Relaxed structures: AuCu3In4

In AuCu3In4, every Cu atom was replaced by Co or Pd. Each began in the structure of AuCu3In4, and the atoms and the lattice relaxed within its symmetry.

AuPd3In4 (P3m1), held on the lattice of AuCu3In4, relaxed in PBEsol (VASP):
{"group": "P3m1", "cell": {"a": 3.22, "c": 16.508}, "sites": [["Au", "1b", "1/3", "2/3", 0.629], ["In", "1a", 0, 0, 0.2592], ["In", "1a", 0, 0, 0.5001], ["In", "1a", 0, 0, 0.7576], ["In", "1b", "1/3", "2/3", 0.1081], ["Pd", "1a", 0, 0, 0.9937], ["Pd", "1c", "2/3", "1/3", 0.3793], ["Pd", "1c", "2/3", "1/3", 0.873]]}
